Relaxed structures: HfTaNbC3

Films of HfTaNbC3 with (11-20) faces were cut to different thicknesses. Each has the bulk's composition, and bare surfaces. The in-plane lattice was held at the bulk's, and all atoms relaxed.

HfTaNbC3 (P3m1), relaxed in PBEsol:
{"group": "P3m1", "cell": {"a": 3.181, "c": 7.778}, "sites": [["C", "1a", 0, 0, 0.4943], ["C", "1b", "1/3", "2/3", 0.8414], ["C", "1c", "2/3", "1/3", 0.1646], ["Hf", "1c", "2/3", "1/3", 0.6657], ["Nb", "1b", "1/3", "2/3", 0.3284], ["Ta", "1a", 0, 0, 0.0057]]}

The (11-20) surface of HfTaNbC3 (P3m1), 4.8 Å film, relaxed in PBEsol:
18
Lattice="7.7776 0 0 0 5.5092 0 0 0 16.1807" pbc="T T F"
C 1.199 0.986 6.497
C 3.969 2.691 6.505
C 6.516 4.574 6.509
Hf 2.582 4.589 6.57
Nb 5.222 0.928 6.69
Ta 7.743 2.755 6.688
Ta 7.771 0.023 8.09
Hf 2.594 1.834 8.09
C 6.491 1.845 8.09
C 1.264 3.707 8.09
Nb 5.182 3.653 8.09
C 3.9 5.472 8.09
Nb 5.222 0.928 9.49
Ta 7.743 2.755 9.492
Hf 2.582 4.589 9.611
C 1.199 0.986 9.683
C 3.969 2.691 9.676
C 6.516 4.574 9.672

The (11-20) surface of HfTaNbC3 (P3m1), 6.4 Å film, relaxed in PBEsol:
24
Lattice="7.7776 0 0 0 5.5092 0 0 0 17.7711" pbc="T T F"
C 1.188 0.988 6.509
C 3.986 2.694 6.51
Hf 2.588 4.587 6.546
C 6.504 4.566 6.555
Nb 5.197 0.938 6.734
Ta 7.763 2.748 6.745
Ta 7.775 0.013 7.974
Hf 2.598 1.835 8.047
C 1.268 3.69 8.039
Nb 5.18 3.662 7.986
C 3.901 5.491 8.022
C 6.495 1.843 8.101
C 1.268 0.935 9.732
C 3.901 2.736 9.749
Hf 2.598 4.589 9.724
C 6.495 4.597 9.67
Nb 5.18 0.908 9.785
Ta 7.775 2.768 9.797
Nb 5.197 3.693 11.037
Ta 7.763 5.503 11.026
Hf 2.588 1.833 11.225
C 6.504 1.811 11.216
C 1.188 3.743 11.262
C 3.986 5.448 11.261

The (11-20) surface of HfTaNbC3 (P3m1), 8.0 Å film, relaxed in PBEsol:
30
Lattice="7.7776 0 0 0 5.5092 0 0 0 19.3615" pbc="T T F"
C 1.183 0.983 6.518
C 3.979 2.706 6.524
C 6.508 4.575 6.549
Hf 2.584 4.582 6.565
Nb 5.218 0.919 6.725
Ta 7.753 2.761 6.731
Ta 0.006 0.026 8.031
Hf 2.596 1.831 8.047
Nb 5.173 3.651 8.02
C 3.914 5.488 8.034
C 6.493 1.84 8.087
C 1.257 3.691 8.059
C 1.246 0.923 9.681
Nb 5.224 0.897 9.681
C 3.924 2.748 9.681
Ta 7.739 2.775 9.681
Hf 2.595 4.59 9.681
C 6.497 4.598 9.681
Ta 0.006 0.026 11.33
Hf 2.596 1.831 11.315
C 6.493 1.84 11.274
C 1.257 3.691 11.303
Nb 5.173 3.651 11.341
C 3.914 5.488 11.327
Nb 5.218 0.919 12.637
Ta 7.753 2.761 12.631
C 1.183 0.983 12.843
C 3.979 2.706 12.837
Hf 2.584 4.582 12.797
C 6.508 4.575 12.812

The (11-20) surface of HfTaNbC3 (P3m1), 9.5 Å film, relaxed in PBEsol:
36
Lattice="7.7776 0 0 0 5.5092 0 0 0 20.9518" pbc="T T F"
C 1.183 0.982 6.52
C 3.982 2.707 6.522
Hf 2.587 4.584 6.547
C 6.513 4.571 6.547
Nb 5.216 0.931 6.699
Ta 7.747 2.752 6.71
Ta 0 0.019 8.022
Hf 2.595 1.832 8.043
Nb 5.18 3.657 8.022
C 3.909 5.489 8.03
C 6.495 1.842 8.092
C 1.257 3.689 8.053
C 1.236 0.923 9.683
Nb 5.217 0.911 9.672
C 3.935 2.747 9.682
Ta 7.744 2.764 9.7
Hf 2.599 4.591 9.682
C 6.493 4.594 9.679
Ta 7.744 0.01 11.252
Hf 2.599 1.836 11.269
C 6.493 1.839 11.272
C 1.236 3.677 11.269
Nb 5.217 3.665 11.28
C 3.935 5.502 11.27
C 1.257 0.934 12.899
Nb 5.18 0.902 12.93
C 3.909 2.734 12.922
Ta 0 2.774 12.929
Hf 2.595 4.586 12.908
C 6.495 4.596 12.86
Ta 7.747 5.506 14.241
Nb 5.216 3.685 14.252
Hf 2.587 1.83 14.405
C 6.513 1.816 14.405
C 1.183 3.737 14.432
C 3.982 5.462 14.43
